Relaxed structures from a DFT study of As on Ge's site in GeO2 (P42/mnm)

They can include metastable forms and reference structures, such as a clean host or a free molecule. Learned potentials proposed many of the starting structures, and made any amorphous part.

A periodic cell (AsGe31O64, charge +1), relaxed in r2SCAN:
96
Lattice="0 8.8233 -5.7402 8.8233 0 -5.7402 -8.8233 0 -5.7402" pbc="T T T"
O 0.843 7.979 -15.831
O 1.337 5.775 -14.361
O -1.342 7.484 -14.356
O 3.048 7.487 -14.36
O 0.86 3.55 -12.915
O -0.858 5.272 -12.919
Ge -2.206 6.62 -12.913
Ge 2.204 6.619 -12.918
O -3.554 7.966 -12.918
O 0.859 7.965 -12.92
O 5.273 7.964 -12.915
O -1.346 3.064 -11.482
Ge 0.002 4.418 -11.482
O -3.065 5.759 -11.482
O 1.347 5.762 -11.482
O -5.761 7.48 -11.482
O -1.346 7.48 -11.482
O 3.062 7.477 -11.482
Ge 4.405 8.821 -11.482
O -0.844 0.846 -10.091
Ge -2.227 2.228 -10.052
Ge -6.597 6.598 -10.052
Ge -2.206 6.62 -10.051
Ge 2.209 2.211 -10.036
O 0.859 3.55 -10.049
O -3.558 3.558 -10.045
O 5.269 3.554 -10.049
O -5.266 5.267 -10.045
O -0.858 5.272 -10.045
O 3.553 5.271 -10.049
Ge 2.205 6.619 -10.045
Ge 6.614 6.616 -10.036
O -3.554 7.966 -10.045
O 0.858 7.965 -10.044
O 5.274 7.964 -10.049
Ge 0 0.001 -8.598
O -3.049 1.338 -8.62
O 1.341 1.341 -8.617
O -5.76 3.065 -8.616
O -1.339 3.051 -8.62
O 3.063 3.065 -8.607
Ge -4.412 4.413 -8.608
Ge -0.001 4.413 -8.612
Ge 4.411 4.413 -8.616
O -3.064 5.76 -8.616
O 1.338 5.774 -8.603
O 5.76 5.76 -8.608
O -1.342 7.484 -8.608
O 3.049 7.487 -8.603
O -5.275 0.862 -7.175
O -0.859 0.861 -7.18
O 3.552 0.859 -7.178
Ge -6.615 2.21 -7.187
Ge -2.206 2.206 -7.177
Ge 2.204 2.206 -7.173
Ge 6.595 2.228 -7.172
O -3.554 3.554 -7.175
O 0.856 3.553 -7.178
O 5.265 3.559 -7.178
O -5.271 5.271 -7.175
O -0.86 5.276 -7.175
O 3.558 5.268 -7.178
Ge -2.21 6.615 -7.188
Ge 2.226 6.598 -7.171
O 0.843 7.978 -7.133
Ge -4.406 0.004 -5.742
Ge -0.001 0.001 -5.742
O -7.508 1.315 -5.741
O -3.063 1.348 -5.741
O 1.345 1.345 -5.741
O 5.759 1.346 -5.742
O -5.775 3.05 -5.742
O -1.349 3.064 -5.741
O 3.064 3.066 -5.742
Ge -4.412 4.413 -5.742
Ge -0.004 4.407 -5.742
Ge 4.411 4.413 -5.742
O -3.05 5.775 -5.742
O 1.346 5.76 -5.741
O -1.317 7.51 -5.742
O -5.275 0.862 -4.308
O -0.859 0.86 -4.303
O 3.552 0.859 -4.305
Ge -2.206 2.207 -4.305
Ge 2.204 2.206 -4.31
O 0.857 3.553 -4.305
O -0.86 5.277 -4.309
Ge -4.412 0.001 -2.872
Ge -0.001 0.001 -2.883
Ge 4.411 0.001 -2.872
O -3.05 1.338 -2.863
O 1.34 1.341 -2.867
O -1.338 3.051 -2.863
Ge -0.001 4.413 -2.872
O -0.845 0.846 -1.393
As 0 0.001 -0.002

A periodic cell (AsGe31O64, charge -1), relaxed in r2SCAN:
96
Lattice="0 8.8233 -5.7402 8.8233 0 -5.7402 -8.8233 0 -5.7402" pbc="T T T"
O 0.91 7.921 -15.649
Ge -4.404 8.822 -14.35
O -1.35 7.463 -14.34
Ge 0.008 8.822 -14.318
O 0.863 3.551 -12.919
O -0.852 5.268 -12.91
Ge -2.196 6.617 -12.912
Ge 2.22 6.611 -12.912
O -3.546 7.96 -12.91
O 0.872 7.958 -12.891
O 5.279 7.966 -12.919
O -1.337 3.053 -11.48
Ge -4.404 4.41 -11.48
Ge 0.007 4.4 -11.48
O 1.362 5.746 -11.48
O -3.057 5.755 -11.48
O -5.761 7.478 -11.48
O -1.341 7.474 -11.48
O 3.084 7.47 -11.48
Ge -4.413 8.82 -11.481
Ge 0.008 8.822 -11.48
O -3.546 3.552 -10.05
O -0.852 5.268 -10.05
O -3.546 7.96 -10.05
O 0.872 7.958 -10.07
Ge -2.199 2.206 -10.028
Ge 2.234 2.224 -10.038
O 0.863 3.55 -10.041
O 5.277 3.552 -10.038
O -5.261 5.269 -10.05
O 3.562 5.269 -10.038
Ge -6.608 6.615 -10.029
Ge -2.197 6.617 -10.048
Ge 2.22 6.611 -10.049
Ge 6.605 6.595 -10.039
O 5.279 7.966 -10.041
O -0.893 0.903 -9.905
O -3.09 1.365 -8.591
O 1.367 1.356 -8.599
O 5.733 1.366 -8.629
O -5.743 3.072 -8.62
O -1.36 3.099 -8.592
O 3.08 3.072 -8.601
O 7.463 3.099 -8.629
Ge -8.815 4.41 -8.611
Ge -4.404 4.41 -8.611
Ge 0.009 4.41 -8.61
Ge 4.42 4.41 -8.61
O -7.448 5.723 -8.592
O -3.063 5.749 -8.62
O 1.376 5.723 -8.629
O 5.76 5.749 -8.601
O -5.717 7.455 -8.592
O -1.351 7.464 -8.62
O 3.107 7.455 -8.629
Ge -4.404 8.822 -8.61
Ge 0.008 8.822 -8.642
O 0.91 7.921 -7.313
O -5.261 0.855 -7.179
O -0.855 0.863 -7.15
O 3.564 0.861 -7.169
Ge -6.589 2.225 -7.182
Ge -2.203 2.211 -7.172
Ge 2.214 2.204 -7.173
Ge 6.624 2.206 -7.192
O -3.546 3.551 -7.182
O 0.869 3.553 -7.17
O 5.277 3.552 -7.17
O -5.262 5.269 -7.183
O -0.846 5.27 -7.179
O 3.562 5.269 -7.171
Ge -2.218 6.596 -7.181
Ge 2.215 6.615 -7.191
As -8.815 -0.001 -5.74
Ge 4.43 0 -5.74
O 1.358 1.347 -5.74
O 5.779 1.343 -5.74
O -7.391 1.419 -5.74
O -3.066 1.351 -5.74
O -5.721 3.094 -5.74
O -1.345 3.075 -5.74
O 3.074 3.065 -5.74
Ge -4.405 4.41 -5.74
Ge 0.01 4.42 -5.74
O -3.088 5.726 -5.74
O 1.353 5.768 -5.74
O -1.413 7.4 -5.74
O -5.261 0.855 -4.302
O -0.855 0.863 -4.33
O 3.563 0.86 -4.311
Ge -2.203 2.211 -4.309
Ge 2.214 2.204 -4.307
O 0.869 3.553 -4.311
O -0.847 5.27 -4.301
O 1.367 1.356 -2.881
O -0.893 0.903 -1.575

A periodic cell (AsGe31O64, atomic moments summing to 0.9 μB), relaxed in r2SCAN:
96
Lattice="0 8.8233 -5.7402 8.8233 0 -5.7402 -8.8233 0 -5.7402" pbc="T T T"
O 0.869 7.955 -15.752
O -1.349 7.476 -14.349
O 0.858 3.553 -12.918
O -0.861 5.271 -12.915
Ge -2.206 6.619 -12.914
Ge 2.208 6.616 -12.916
O -3.554 7.964 -12.915
O 0.86 7.963 -12.907
O 5.271 7.966 -12.918
O -1.346 3.062 -11.482
Ge 0 4.412 -11.482
O -3.066 5.759 -11.482
O 1.349 5.756 -11.482
O -5.763 7.479 -11.482
O -1.348 7.478 -11.482
O 3.068 7.475 -11.482
O 0.861 7.963 -10.056
O -0.87 0.87 -10.012
Ge -2.217 2.218 -10.043
Ge 2.216 2.217 -10.039
O -3.555 3.556 -10.048
O 0.858 3.553 -10.046
O 5.27 3.554 -10.043
O -5.269 5.27 -10.048
O -0.861 5.271 -10.048
O 3.553 5.271 -10.043
Ge -6.607 6.607 -10.043
Ge -2.206 6.619 -10.05
Ge 2.208 6.616 -10.049
Ge 6.606 6.608 -10.039
O -3.554 7.964 -10.048
O 5.271 7.965 -10.046
Ge -0.001 0.001 -8.589
O 1.348 1.35 -8.608
O -3.071 1.351 -8.608
O -5.756 3.069 -8.618
O -1.351 3.071 -8.608
O 3.067 3.069 -8.606
Ge -4.413 4.413 -8.611
Ge -0.001 4.413 -8.612
Ge 4.411 4.413 -8.613
O -7.474 5.754 -8.608
O -3.068 5.757 -8.617
O 1.35 5.754 -8.616
O 5.755 5.756 -8.606
O -5.754 7.475 -8.608
O -1.35 7.476 -8.615
O 3.07 7.474 -8.616
O -5.272 0.86 -7.178
O -0.862 0.862 -7.167
O 3.553 0.861 -7.175
Ge -6.607 2.218 -7.185
Ge -2.209 2.21 -7.175
Ge 2.205 2.207 -7.173
Ge 6.606 2.218 -7.18
O -3.554 3.554 -7.18
O 0.859 3.555 -7.175
O 5.268 3.556 -7.175
O -5.271 5.272 -7.18
O -0.859 5.273 -7.178
O 3.555 5.269 -7.175
Ge -2.217 6.608 -7.184
Ge 2.216 6.607 -7.181
O 0.869 7.955 -7.212
Ge -4.414 0.002 -5.742
Ge -0.001 0.001 -5.741
Ge 4.412 0.001 -5.742
O 1.346 1.348 -5.742
O 5.762 1.346 -5.741
O -7.46 1.365 -5.742
O -3.069 1.351 -5.742
O -5.753 3.072 -5.741
O -1.35 3.07 -5.742
O 3.065 3.067 -5.742
Ge -4.412 4.413 -5.742
Ge -0.001 4.414 -5.742
Ge 4.411 4.412 -5.741
O -3.072 5.753 -5.742
O 1.345 5.764 -5.742
O -1.364 7.461 -5.742
O -5.272 0.86 -4.306
O -0.862 0.863 -4.316
O 3.553 0.861 -4.308
Ge -2.209 2.21 -4.309
Ge 2.205 2.207 -4.31
O 0.86 3.554 -4.308
O -0.86 5.272 -4.306
Ge -4.412 0.001 -2.872
Ge 0 0.001 -2.894
Ge 4.411 0.001 -2.872
O 1.348 1.35 -2.874
O -3.071 1.351 -2.876
O -1.351 3.071 -2.876
Ge -0.001 4.413 -2.872
O -0.87 0.87 -1.472
As 0 0.001 -0.001

A periodic cell (AsGe77O156, charge +1), relaxed in r2SCAN:
234
Lattice="0 13.235 2.8701 -13.235 0 2.8701 8.8233 4.4117 11.4803" pbc="T T T"
As 0 0 0
O -0.843 0.844 1.388
O -5.266 0.86 1.435
Ge -2.234 2.234 1.429
O -0.86 5.266 1.435
O -11.922 1.312 2.87
O -7.475 1.347 2.869
O -3.049 1.339 2.857
O 1.34 1.34 2.865
O -10.191 3.044 2.87
O -1.339 3.049 2.857
O -5.76 3.066 2.868
Ge -8.825 4.41 2.87
Ge -4.418 4.418 2.872
Ge 0.002 4.411 2.869
O -7.477 5.758 2.87
O -3.066 5.76 2.868
O 1.347 5.759 2.869
O -5.758 7.477 2.87
O -1.347 7.476 2.869
Ge -4.41 8.825 2.87
Ge -0.003 8.817 2.87
O -3.044 10.191 2.871
O -1.313 11.923 2.871
O -9.692 0.857 4.3
Ge -11.027 2.208 4.317
Ge -6.615 2.206 4.303
Ge -2.209 2.208 4.303
Ge 2.206 2.205 4.311
O -12.379 3.542 4.3
O -7.973 3.546 4.302
O 0.857 3.549 4.303
O -3.552 3.552 4.299
O -9.687 5.261 4.304
O -5.269 5.27 4.307
O -0.86 5.265 4.301
Ge -11.027 6.616 4.306
Ge -6.615 6.614 4.304
Ge -2.205 6.616 4.303
Ge 2.208 6.615 4.306
O -7.96 7.959 4.304
O -3.546 7.973 4.303
O 0.86 7.968 4.304
O -9.672 9.672 4.309
O -5.261 9.687 4.304
O -0.856 9.693 4.3
Ge -6.617 11.027 4.306
Ge -2.208 11.028 4.318
O -3.543 12.379 4.301
O 0.842 12.392 4.258
O -10.174 3.061 5.744
O -5.759 3.065 5.738
O -1.348 3.062 5.737
O 3.064 3.064 5.743
Ge -8.82 4.412 5.741
Ge -4.409 4.41 5.739
Ge 0 4.411 5.74
O -7.474 5.757 5.74
O -3.064 5.759 5.737
O 1.347 5.758 5.74
O -10.168 7.473 5.741
O -5.757 7.474 5.74
O -1.347 7.477 5.736
O 3.066 7.475 5.74
Ge -8.809 8.809 5.742
Ge -4.412 8.82 5.741
Ge -0.003 8.823 5.738
O -11.884 10.17 5.74
O -7.473 10.168 5.741
O -3.061 10.174 5.744
O 1.338 10.187 5.727
O -10.17 11.885 5.74
O -5.759 11.888 5.74
O -1.34 11.897 5.735
Ge -8.817 13.238 5.74
Ge -4.411 13.233 5.739
Ge 0 13.236 5.752
Ge -6.617 2.205 7.172
Ge -2.206 2.206 7.175
O -7.965 3.552 7.175
O -3.552 3.552 7.175
O 0.857 3.553 7.176
O 5.274 3.555 7.178
O -9.68 5.268 7.175
O -5.267 5.267 7.175
O -0.859 5.269 7.174
O 3.559 5.272 7.179
Ge -6.612 6.612 7.177
Ge -2.205 6.617 7.172
Ge 2.206 6.617 7.175
O -7.958 7.958 7.179
O -3.552 7.965 7.176
O 0.86 7.97 7.172
O -9.671 9.671 7.173
O -5.268 9.681 7.176
O -0.857 9.686 7.172
O 3.551 9.684 7.167
Ge -11.001 11.001 7.169
Ge -6.614 11.027 7.176
Ge -2.205 11.03 7.181
Ge 2.206 11.029 7.172
O -7.968 12.375 7.175
O -3.549 12.378 7.173
O 0.858 12.377 7.17
O -5.265 14.095 7.172
O -0.86 14.095 7.169
O -5.757 3.065 8.61
O -1.349 3.064 8.613
O 3.065 3.065 8.614
Ge -8.822 4.412 8.611
Ge -4.41 4.41 8.608
Ge -0.001 4.411 8.61
Ge 4.411 4.409 8.612
O 5.775 5.75 8.624
O -7.472 5.757 8.615
O -3.065 5.757 8.61
O 1.346 5.759 8.611
O -5.757 7.472 8.615
O -1.348 7.476 8.608
O 3.064 7.478 8.61
Ge -8.815 8.815 8.613
Ge -4.411 8.822 8.611
Ge -0.001 8.825 8.609
Ge 4.403 8.832 8.607
O -7.475 10.169 8.611
O -3.064 10.171 8.613
O 1.345 10.174 8.606
O -10.187 11.897 8.597
O -5.758 11.888 8.61
O -1.347 11.89 8.611
O 3.06 11.89 8.606
Ge -8.822 13.238 8.609
Ge -4.411 13.236 8.611
Ge -0.002 13.237 8.613
Ge 4.41 13.235 8.609
O -7.476 14.582 8.607
O -3.063 14.583 8.607
O 1.346 14.582 8.61
O 0.853 3.552 10.049
O -0.863 5.269 10.047
O 3.556 5.272 10.046
Ge -6.617 6.618 10.049
Ge -2.207 6.617 10.04
Ge 2.203 6.62 10.044
O -3.555 7.96 10.048
O 0.856 7.966 10.045
O 5.259 7.976 10.047
O -5.272 9.677 10.049
O -0.86 9.682 10.045
O 3.546 9.689 10.042
Ge -6.617 11.029 10.046
Ge -2.207 11.03 10.049
Ge 2.2 11.035 10.044
O -7.97 12.374 10.042
O -3.553 12.378 10.047
O 0.855 12.38 10.045
O 5.269 12.379 10.046
O -9.686 14.092 10.042
O -5.269 14.094 10.045
O -0.86 14.095 10.046
O 3.553 14.095 10.045
Ge 2.205 15.441 10.049
O -3.552 3.552 10.052
O -5.269 5.269 10.051
Ge 6.589 6.646 10.052
O -7.963 7.963 10.053
Ge -4.412 4.411 11.469
Ge -0.001 4.414 11.481
Ge 4.405 4.409 11.481
O -3.072 5.75 11.485
O 1.347 5.759 11.481
O 5.758 5.762 11.48
O -5.75 7.46 11.494
O -1.351 7.473 11.476
O 3.061 7.479 11.48
O 7.473 7.477 11.48
Ge -4.409 8.824 11.482
Ge 0 8.827 11.48
Ge 4.397 8.838 11.479
O -7.478 10.171 11.48
O -3.065 10.17 11.484
O 1.346 10.173 11.481
O 5.756 10.174 11.48
O -5.759 11.888 11.481
O -1.348 11.888 11.483
O 3.062 11.89 11.481
Ge -4.411 13.236 11.481
Ge -0.003 13.237 11.482
Ge 4.409 13.235 11.48
O -7.476 14.583 11.478
O -3.064 14.585 11.484
O 1.347 14.582 11.483
O 5.762 14.586 11.477
O -0.869 5.268 12.92
Ge -2.204 6.619 12.902
Ge 2.205 6.62 12.914
O -3.556 7.954 12.921
O 0.849 7.959 12.917
O 5.26 7.975 12.912
O -5.272 9.679 12.916
O -0.865 9.674 12.918
O 3.548 9.688 12.917
Ge -6.62 11.032 12.915
Ge -2.207 11.031 12.917
Ge 2.203 11.033 12.916
Ge 6.616 11.031 12.915
O -3.552 12.382 12.92
O 0.858 12.377 12.914
O 5.275 12.386 12.917
O -5.269 14.098 12.918
O -0.859 14.094 12.922
O 3.561 14.101 12.918
O 7.967 14.105 12.92
Ge -6.617 15.442 12.91
Ge -2.203 15.439 12.918
Ge 2.204 15.441 12.917
Ge 6.615 15.44 12.903
O 5.28 16.79 12.921
O -5.255 5.255 12.962
Ge 0.006 13.229 14.349
Ge -4.409 8.83 14.35
O -3.065 10.171 14.352
O -5.759 11.888 14.351
O -1.346 11.887 14.352
Ge -4.414 13.236 14.352
O -3.072 14.598 14.364
O 1.348 14.581 14.353
O -5.751 16.307 14.355
O -1.363 16.308 14.364
O 3.063 16.3 14.352
O -3.552 12.381 15.786
Ge -2.178 15.413 15.792
O -3.569 16.803 15.833
O 0.854 16.787 15.786

A periodic cell (AsGe31O64, charge +1), relaxed in HSE06:
96
Lattice="0 8.8233 -5.7402 8.8233 0 -5.7402 -8.8233 0 -5.7402" pbc="T T T"
O 0.837 7.986 -15.832
O 1.346 5.777 -14.361
O -1.345 7.48 -14.356
O 3.046 7.478 -14.361
O 0.855 3.554 -12.915
O -0.852 5.267 -12.918
Ge -2.205 6.619 -12.912
Ge 2.205 6.618 -12.917
O -3.558 7.972 -12.918
O 0.854 7.969 -12.92
O 5.27 7.969 -12.915
O -1.355 3.061 -11.482
Ge 0.003 4.418 -11.482
O -3.061 5.764 -11.482
O 1.352 5.765 -11.482
O -5.764 7.47 -11.482
O -1.35 7.476 -11.482
O 3.058 7.472 -11.482
Ge 4.406 8.821 -11.482
O -0.838 0.839 -10.092
Ge -2.233 2.233 -10.052
Ge -6.592 6.592 -10.052
Ge -2.205 6.619 -10.052
Ge 2.208 2.21 -10.033
O -3.564 3.564 -10.045
O 0.855 3.553 -10.048
O 5.264 3.559 -10.049
O -5.26 5.262 -10.046
O -0.852 5.267 -10.045
O 3.559 5.266 -10.049
Ge 2.205 6.618 -10.046
Ge 6.614 6.616 -10.033
O -3.558 7.972 -10.045
O 0.855 7.969 -10.044
O 5.27 7.969 -10.048
Ge -0.001 0.001 -8.595
O -3.048 1.347 -8.621
O 1.344 1.345 -8.616
O -1.347 3.049 -8.621
O -5.766 3.06 -8.617
O 3.058 3.06 -8.607
Ge -4.412 4.413 -8.607
Ge -0.001 4.413 -8.612
Ge 4.411 4.413 -8.616
O -3.059 5.766 -8.616
O 1.345 5.777 -8.602
O 5.765 5.766 -8.607
O -1.345 7.481 -8.608
O 3.046 7.479 -8.603
O -5.271 0.857 -7.175
O -0.855 0.856 -7.179
O 3.557 0.853 -7.178
Ge -6.615 2.21 -7.19
Ge -2.206 2.207 -7.178
Ge 2.204 2.206 -7.172
Ge 6.591 2.233 -7.171
O -3.56 3.56 -7.174
O 0.851 3.558 -7.178
O 5.26 3.564 -7.178
O -5.265 5.266 -7.175
O -0.855 5.272 -7.175
O 3.563 5.262 -7.178
Ge -2.209 6.615 -7.19
Ge 2.231 6.593 -7.172
O 0.836 7.987 -7.13
Ge -4.407 0.004 -5.742
Ge 0 0.001 -5.741
O -7.508 1.316 -5.742
O -3.059 1.353 -5.742
O 1.349 1.35 -5.742
O 5.763 1.355 -5.742
O -5.784 3.041 -5.741
O -1.354 3.06 -5.742
O 3.059 3.062 -5.742
Ge -4.412 4.413 -5.742
Ge -0.004 4.407 -5.742
Ge 4.411 4.412 -5.742
O -3.041 5.784 -5.742
O 1.355 5.764 -5.742
O -1.317 7.509 -5.742
O -5.271 0.857 -4.308
O -0.856 0.857 -4.304
O 3.557 0.853 -4.305
Ge -2.207 2.207 -4.306
Ge 2.204 2.206 -4.311
O 0.851 3.558 -4.305
O -0.856 5.272 -4.308
Ge -4.412 0.001 -2.872
Ge -0.001 0.001 -2.89
Ge 4.411 0.001 -2.872
O -3.047 1.347 -2.862
O 1.344 1.345 -2.867
O -1.347 3.049 -2.862
Ge 0 4.413 -2.872
O -0.837 0.838 -1.391
As 0 0.001 0

A periodic cell (AsGe31O64, charge -1), relaxed in HSE06:
96
Lattice="0 8.8233 -5.7402 8.8233 0 -5.7402 -8.8233 0 -5.7402" pbc="T T T"
O 0.911 7.919 -15.625
Ge -4.403 8.822 -14.35
O -1.36 7.454 -14.339
Ge 0.008 8.822 -14.317
O 0.86 3.557 -12.921
O -0.849 5.262 -12.909
Ge -2.198 6.616 -12.912
Ge 2.22 6.61 -12.912
O -3.553 7.964 -12.909
O 0.865 7.965 -12.889
O 5.272 7.97 -12.92
O -1.339 3.045 -11.48
Ge -4.403 4.41 -11.481
Ge 0.008 4.399 -11.48
O -3.054 5.759 -11.48
O 1.367 5.752 -11.48
O -5.77 7.475 -11.481
O -1.347 7.468 -11.48
O 3.077 7.464 -11.48
As -8.815 8.822 -11.48
Ge -4.415 8.821 -11.48
Ge 0.008 8.822 -11.48
O -5.258 5.265 -10.05
O -0.849 5.262 -10.052
O -3.553 7.964 -10.052
O 0.866 7.965 -10.072
Ge -2.194 2.202 -10.024
Ge 2.239 2.229 -10.046
O -3.549 3.555 -10.05
O 0.86 3.557 -10.04
O 5.273 3.556 -10.037
O 3.566 5.265 -10.037
Ge -6.612 6.619 -10.024
Ge -2.198 6.616 -10.048
Ge 2.22 6.61 -10.048
Ge 6.601 6.591 -10.044
O 5.272 7.97 -10.04
O -0.894 0.903 -9.882
O -3.089 1.372 -8.59
O 1.378 1.367 -8.599
O 5.734 1.371 -8.631
O -5.748 3.067 -8.618
O -1.366 3.097 -8.589
O 3.075 3.067 -8.603
O 7.458 3.097 -8.631
Ge -8.815 4.411 -8.61
Ge -4.404 4.41 -8.611
Ge 0.008 4.41 -8.611
Ge 4.42 4.41 -8.61
O -7.442 5.725 -8.59
O 1.381 5.724 -8.631
O -3.06 5.753 -8.618
O 5.764 5.753 -8.603
O -5.718 7.45 -8.589
O -1.36 7.454 -8.621
O 3.106 7.45 -8.631
Ge -4.403 8.822 -8.61
O 0.911 7.919 -7.336
O -5.255 0.851 -7.181
O 3.569 0.856 -7.169
Ge -6.585 2.229 -7.174
Ge -2.204 2.21 -7.172
Ge 2.215 2.205 -7.171
Ge 6.629 2.202 -7.196
O -3.55 3.556 -7.183
O 0.865 3.559 -7.17
O 5.274 3.555 -7.171
O -5.257 5.264 -7.183
O -0.843 5.263 -7.181
O 3.565 5.265 -7.171
Ge -2.222 6.592 -7.176
Ge 2.211 6.619 -7.197
O -0.848 0.857 -7.148
Ge 4.432 0 -5.74
O 5.787 1.345 -5.74
O -7.375 1.436 -5.74
O -3.061 1.357 -5.74
O 1.363 1.353 -5.74
O -5.713 3.102 -5.74
O -1.35 3.069 -5.74
O 3.071 3.062 -5.74
Ge -4.403 4.411 -5.74
Ge 0.009 4.422 -5.74
O -3.093 5.72 -5.74
O 1.356 5.777 -5.74
O -1.432 7.381 -5.74
O -5.255 0.851 -4.299
O -0.849 0.857 -4.332
O 3.57 0.857 -4.311
Ge -2.204 2.211 -4.307
Ge 2.215 2.205 -4.309
O 0.865 3.559 -4.311
O -0.843 5.263 -4.3
Ge 0.008 -0.001 -2.904
O 1.378 1.367 -2.881
O -0.894 0.903 -1.598

A periodic cell (AsGe31O64, net moment 1 μB), relaxed in HSE06:
96
Lattice="0 8.8233 -5.7402 8.8233 0 -5.7402 -8.8233 0 -5.7402" pbc="T T T"
O 0.87 7.953 -15.729
O -1.358 7.468 -14.348
O 0.854 3.558 -12.919
O -0.855 5.266 -12.915
Ge -2.207 6.619 -12.914
Ge 2.209 6.615 -12.916
O -3.56 7.97 -12.915
O 0.855 7.969 -12.906
O 5.265 7.969 -12.919
O -1.349 3.054 -11.482
Ge 0.001 4.41 -11.482
O -3.061 5.763 -11.482
O 1.355 5.761 -11.482
O -5.772 7.478 -11.482
O -1.353 7.472 -11.482
O 3.062 7.469 -11.482
O 0.855 7.968 -10.058
O -0.872 0.873 -9.989
Ge -2.217 2.217 -10.042
Ge 2.219 2.221 -10.041
O -3.56 3.56 -10.05
O 0.854 3.558 -10.045
O 5.264 3.559 -10.043
O -5.265 5.265 -10.05
O -0.855 5.266 -10.049
O 3.558 5.266 -10.043
Ge -6.608 6.609 -10.042
Ge -2.207 6.619 -10.05
Ge 2.209 6.615 -10.048
Ge 6.603 6.605 -10.041
O -3.56 7.969 -10.049
O 5.265 7.97 -10.045
Ge -0.001 0.001 -8.586
O -3.071 1.36 -8.607
O 1.356 1.358 -8.608
O 5.752 1.359 -8.617
O -5.76 3.065 -8.617
O -1.36 3.072 -8.606
O 3.063 3.066 -8.607
O 7.464 3.072 -8.617
Ge -4.413 4.413 -8.613
Ge -0.001 4.413 -8.612
Ge 4.411 4.413 -8.611
O -7.465 5.754 -8.607
O -3.065 5.76 -8.617
O 1.358 5.754 -8.617
O 5.759 5.761 -8.607
O -5.754 7.466 -8.606
O -1.358 7.468 -8.616
O 3.07 7.466 -8.617
O -5.267 0.856 -7.179
O -0.856 0.857 -7.166
O 3.559 0.856 -7.175
Ge -6.604 2.221 -7.183
Ge -2.21 2.21 -7.176
Ge 2.205 2.207 -7.174
Ge 6.606 2.217 -7.183
O -3.559 3.559 -7.181
O 0.854 3.56 -7.175
O 5.264 3.56 -7.174
O -5.266 5.266 -7.181
O -0.856 5.268 -7.179
O 3.558 5.266 -7.175
Ge -2.221 6.605 -7.183
Ge 2.215 6.609 -7.183
O 0.87 7.953 -7.235
Ge -4.415 0.003 -5.742
Ge -0.001 0.001 -5.742
Ge 4.413 -0.001 -5.742
O 5.77 1.349 -5.742
O -7.443 1.382 -5.742
O -3.064 1.357 -5.742
O 1.352 1.353 -5.742
O -5.751 3.075 -5.742
O -1.357 3.065 -5.742
O 3.06 3.062 -5.742
Ge -4.412 4.413 -5.742
Ge -0.003 4.415 -5.742
Ge 4.411 4.413 -5.742
O -3.074 5.751 -5.742
O 1.347 5.772 -5.742
O -1.382 7.443 -5.742
O -5.267 0.857 -4.305
O -0.857 0.857 -4.318
O 3.559 0.856 -4.309
Ge -2.21 2.211 -4.307
Ge 2.205 2.207 -4.31
O 0.854 3.56 -4.309
O -0.856 5.268 -4.305
Ge -4.413 0.001 -2.872
Ge -0.001 0.001 -2.898
Ge 4.411 0.001 -2.872
O 1.356 1.358 -2.876
Ge -0.001 4.413 -2.872
O -0.871 0.872 -1.495
As -0.001 0.001 -0.001

A periodic cell (AsGe31O64, charge +1), relaxed in DD-RSH-CAM:
96
Lattice="0 8.8233 -5.7402 8.8233 0 -5.7402 -8.8233 0 -5.7402" pbc="T T T"
O 0.832 7.991 -15.837
O -1.348 7.478 -14.356
O 0.851 3.556 -12.915
O -0.849 5.264 -12.918
Ge -2.205 6.619 -12.912
Ge 2.205 6.618 -12.917
O -3.561 7.976 -12.918
O 0.851 7.973 -12.92
O 5.267 7.973 -12.915
O -1.36 3.058 -11.482
Ge 0.003 4.418 -11.482
O -3.058 5.767 -11.482
O 1.356 5.768 -11.482
O -5.767 7.465 -11.482
O -1.353 7.472 -11.482
O 3.055 7.468 -11.482
Ge 4.406 8.821 -11.482
O -0.833 0.834 -10.097
Ge -2.234 2.235 -10.052
Ge -6.591 6.591 -10.052
Ge -2.205 6.62 -10.052
Ge 2.207 2.208 -10.033
O -3.567 3.567 -10.046
O 0.851 3.556 -10.048
O 5.26 3.563 -10.049
O -5.257 5.258 -10.046
O -0.849 5.264 -10.045
O 3.562 5.262 -10.049
Ge 2.205 6.618 -10.046
Ge 6.615 6.617 -10.033
O -3.561 7.976 -10.045
O 0.851 7.972 -10.044
O 5.267 7.972 -10.048
Ge -0.001 0.001 -8.595
O 1.347 1.348 -8.616
O -3.046 1.351 -8.621
O -1.351 3.047 -8.621
O -5.77 3.056 -8.616
O 3.054 3.056 -8.608
Ge -4.412 4.413 -8.607
Ge -0.001 4.413 -8.612
Ge 4.411 4.413 -8.616
O -7.473 5.779 -8.621
O -3.055 5.77 -8.616
O 1.35 5.779 -8.602
O 5.769 5.77 -8.607
O -5.779 7.474 -8.621
O -1.348 7.478 -8.607
O 3.044 7.474 -8.602
O 3.56 0.85 -7.178
O -5.269 0.853 -7.175
O -0.852 0.853 -7.18
Ge -6.616 2.209 -7.19
Ge -2.206 2.207 -7.178
Ge 2.204 2.206 -7.172
Ge 6.59 2.234 -7.171
O -3.563 3.563 -7.174
O 0.847 3.561 -7.178
O 5.257 3.567 -7.178
O -5.261 5.262 -7.174
O -0.852 5.27 -7.175
O 3.566 5.259 -7.178
Ge -2.208 6.616 -7.19
Ge 2.232 6.591 -7.172
O 0.831 7.992 -7.126
Ge -4.407 0.005 -5.742
Ge 0 0.001 -5.741
O -7.509 1.316 -5.742
O -3.056 1.357 -5.742
O 1.352 1.353 -5.742
O 5.766 1.36 -5.742
O -5.789 3.036 -5.741
O -1.357 3.057 -5.742
O 3.056 3.059 -5.742
Ge -4.412 4.413 -5.742
Ge -0.004 4.408 -5.742
Ge 4.411 4.412 -5.742
O -3.036 5.789 -5.742
O 1.359 5.767 -5.742
O -1.316 7.509 -5.742
O 3.56 0.85 -4.305
O -5.268 0.853 -4.308
O -0.852 0.853 -4.304
Ge -2.206 2.207 -4.306
Ge 2.204 2.206 -4.311
O 0.847 3.561 -4.305
O -0.852 5.269 -4.308
Ge -4.412 0.001 -2.872
Ge -0.001 0.001 -2.89
Ge 4.411 0.001 -2.872
O 1.347 1.348 -2.867
O -3.045 1.351 -2.862
O -1.351 3.046 -2.862
Ge 0 4.413 -2.872
O -0.832 0.833 -1.386
As 0 0.001 0
